Relaxed structures: Ti3NiGe2Si2

In Ti3NiGe2Si2, one Ni atom in 4 was replaced by Mn or Ag. All runs used one cell of 32 atoms, in which the atoms and the lattice relaxed.

Mn substituting for Ni in Ti3NiGe2Si2 (Pm), 1 in 4, spin-polarized, relaxed in r2SCAN:
32
Lattice="-3.87 0 -6.0879 4.8818 7.3407 -0.7473 4.8818 -7.3407 -0.7473" pbc="T T T"
Ti 3.378 -1.867 -6.741
Ti 3.378 1.867 -6.741
Ti -1.513 -1.803 -6.021
Ti -1.513 1.803 -6.021
Si 0.981 -1.855 -5.551
Si 0.981 1.855 -5.551
Si 0.965 -5.533 -5.49
Si 0.965 5.533 -5.49
Si 2.527 -3.704 -5.165
Si 2.516 0 -5.188
Si 2.527 3.704 -5.165
Ti 4.992 -3.655 -4.616
Ti 4.971 0 -4.552
Ti 4.992 3.655 -4.616
Si -2.383 0 -4.427
Ti 0.095 0 -3.9
Ti 2.587 -1.841 -3.485
Ti 2.587 1.841 -3.485
Ti 2.616 -5.528 -3.412
Ti 2.616 5.528 -3.412
Ge 5.033 -1.887 -2.556
Ge 5.033 1.887 -2.556
Ge 6.884 0 -2.426
Ge 0.257 -1.866 -1.965
Ge 0.257 1.866 -1.965
Mn 9.419 0 -1.857
Ge 2.239 -3.663 -1.693
Ge 2.257 0 -1.738
Ge 2.239 3.663 -1.693
Ni 4.828 -3.725 -0.868
Ni 4.832 0 -0.891
Ni 4.828 3.725 -0.868

Mn substituting for Ni in Ti3NiGe2Si2 (Pm), 1 in 4, spin-polarized, relaxed in PBEsol:
32
Lattice="-3.8823 0 -6.0142 4.8183 7.369 -0.6879 4.8183 -7.369 -0.6879" pbc="T T T"
Ti 3.283 -1.882 -6.622
Ti 3.283 1.882 -6.622
Ti -1.546 -1.824 -5.961
Ti -1.546 1.824 -5.961
Si 0.889 -5.559 -5.397
Si 0.903 -1.851 -5.417
Si 0.903 1.851 -5.417
Si 0.889 5.559 -5.397
Si 2.447 -3.719 -5.066
Si 2.446 0 -5.094
Si 2.447 3.719 -5.066
Ti 4.88 -3.67 -4.456
Ti 4.88 3.67 -4.456
Si -2.412 0 -4.417
Ti 4.877 0 -4.408
Ti 0.04 0 -3.785
Ti 2.544 -5.562 -3.36
Ti 2.525 -1.843 -3.416
Ti 2.525 1.843 -3.416
Ti 2.544 5.562 -3.36
Ge 4.949 -1.889 -2.435
Ge 4.949 1.889 -2.435
Ge 6.868 0 -2.321
Ge 0.207 -1.87 -1.848
Ge 0.207 1.87 -1.848
Ge 2.267 -3.677 -1.677
Ge 2.201 0 -1.699
Mn 9.341 0 -1.662
Ge 2.267 3.677 -1.677
Ni 4.728 -3.71 -0.796
Ni 4.729 0 -0.834
Ni 4.728 3.71 -0.796

Mn substituting for Ni in Ti3NiGe2Si2 (Pm), 1 in 4, spin-polarized, relaxed in HSE06:
32
Lattice="-3.8985 0 -6.092 4.8769 7.3273 -0.7217 4.8769 -7.3273 -0.7217" pbc="T T T"
Ti 3.353 -1.861 -6.709
Ti 3.353 1.861 -6.709
Ti -1.528 -1.799 -6.021
Ti -1.528 1.799 -6.021
Si 0.942 -5.519 -5.46
Si 0.95 -1.858 -5.536
Si 0.95 1.858 -5.536
Si 0.942 5.519 -5.46
Si 2.492 0 -5.166
Si 2.518 -3.701 -5.136
Si 2.518 3.701 -5.136
Ti 4.968 -3.637 -4.564
Ti 4.968 3.637 -4.564
Ti 4.928 0 -4.499
Si -2.384 0 -4.424
Ti 0.072 0 -3.869
Ti 2.551 -1.838 -3.476
Ti 2.551 1.838 -3.476
Ti 2.593 -5.525 -3.39
Ti 2.593 5.525 -3.39
Ge 4.981 -1.895 -2.5
Ge 4.981 1.895 -2.5
Ge 6.81 0 -2.395
Ge 0.248 -1.89 -1.976
Ge 0.248 1.89 -1.976
Mn 9.352 0 -1.847
Ge 2.276 -3.659 -1.683
Ge 2.284 0 -1.734
Ge 2.276 3.659 -1.683
Ni 4.849 -3.728 -0.851
Ni 4.812 0 -0.859
Ni 4.849 3.728 -0.851

Ag substituting for Ni in Ti3NiGe2Si2 (Pm), 1 in 4, relaxed in r2SCAN:
32
Lattice="-4.4384 0 -6.4128 4.9216 7.3243 -0.3653 4.9216 -7.3243 -0.3653" pbc="T T T"
Ni 0.541 -3.678 -6.735
Ni 0.548 0 -6.697
Ni 0.541 3.678 -6.735
Ti 3.089 -1.841 -6.636
Ti 3.089 1.841 -6.636
Ti -1.751 -1.892 -6.208
Ti -1.751 1.892 -6.208
Si 0.638 -5.574 -5.477
Si 0.638 5.574 -5.477
Si 0.636 -1.841 -5.362
Si 0.636 1.841 -5.362
Si 2.159 -3.652 -5.019
Si 2.203 0 -5.02
Si 2.159 3.652 -5.019
Si -2.653 0 -4.708
Ti 4.583 -3.586 -4.278
Ti 4.583 3.586 -4.278
Ti 4.608 0 -4.108
Ti -0.303 0 -3.774
Ti 2.152 -5.498 -3.321
Ti 2.178 -1.805 -3.254
Ti 2.178 1.805 -3.254
Ti 2.152 5.498 -3.321
Ge 4.507 -5.249 -2.248
Ge 4.507 5.249 -2.248
Ge 4.658 -1.989 -2.068
Ge 4.658 1.989 -2.068
Ge 6.683 0 -1.957
Ge 1.89 -3.642 -1.558
Ge 3.007 0 -1.615
Ge 1.89 3.642 -1.558
Ag 0.514 0 -0.734

Ag substituting for Ni in Ti3NiGe2Si2 (Pm), 1 in 4, relaxed in PBEsol:
32
Lattice="-4.4301 0 -6.395 4.8699 7.3011 -0.3348 4.8699 -7.3011 -0.3348" pbc="T T T"
Ni 0.471 -3.663 -6.679
Ni 0.494 0 -6.654
Ni 0.471 3.663 -6.679
Ti 3.029 -1.823 -6.586
Ti 3.029 1.823 -6.586
Ti -1.771 -1.881 -6.193
Ti -1.771 1.881 -6.193
Si 0.589 -5.565 -5.435
Si 0.589 5.565 -5.435
Si 0.58 -1.827 -5.31
Si 0.58 1.827 -5.31
Si 2.112 -3.634 -4.987
Si 2.162 0 -4.976
Si 2.112 3.634 -4.987
Si -2.64 0 -4.693
Ti 4.507 -3.57 -4.212
Ti 4.507 3.57 -4.212
Ti 4.538 0 -4.036
Ti -0.328 0 -3.715
Ti 2.107 -5.473 -3.302
Ti 2.107 5.473 -3.302
Ti 2.125 -1.801 -3.224
Ti 2.125 1.801 -3.224
Ge 4.448 -5.222 -2.189
Ge 4.448 5.222 -2.189
Ge 4.609 -1.986 -2.034
Ge 4.609 1.986 -2.034
Ge 6.658 0 -1.919
Ge 2.952 0 -1.601
Ge 1.92 -3.637 -1.536
Ge 1.92 3.637 -1.536
Ag 0.472 0 -0.707

Ag substituting for Ni in Ti3NiGe2Si2 (Pm), 1 in 4, relaxed in HSE06:
32
Lattice="-4.4325 0 -6.3865 4.9093 7.3033 -0.3598 4.9093 -7.3033 -0.3598" pbc="T T T"
Ni 0.537 -3.669 -6.733
Ni 0.558 0 -6.684
Ni 0.537 3.669 -6.733
Ti 3.063 -1.823 -6.577
Ti 3.063 1.823 -6.577
Ti -1.767 -1.877 -6.164
Ti -1.767 1.877 -6.164
Si 0.613 -5.558 -5.463
Si 0.613 5.558 -5.463
Si 0.603 -1.84 -5.338
Si 0.603 1.84 -5.338
Si 2.132 -3.64 -4.989
Si 2.175 0 -4.978
Si 2.132 3.64 -4.989
Si -2.666 0 -4.688
Ti 4.534 -3.563 -4.248
Ti 4.534 3.563 -4.248
Ti 4.575 0 -4.069
Ti -0.339 0 -3.742
Ti 2.134 -5.483 -3.313
Ti 2.134 5.483 -3.313
Ti 2.155 -1.803 -3.235
Ti 2.155 1.803 -3.235
Ge 4.501 -5.22 -2.249
Ge 4.501 5.22 -2.249
Ge 4.669 -1.976 -2.051
Ge 4.669 1.976 -2.051
Ge 6.74 0 -1.943
Ge 3.018 0 -1.609
Ge 1.988 -3.641 -1.534
Ge 1.988 3.641 -1.534
Ag 0.523 0 -0.771
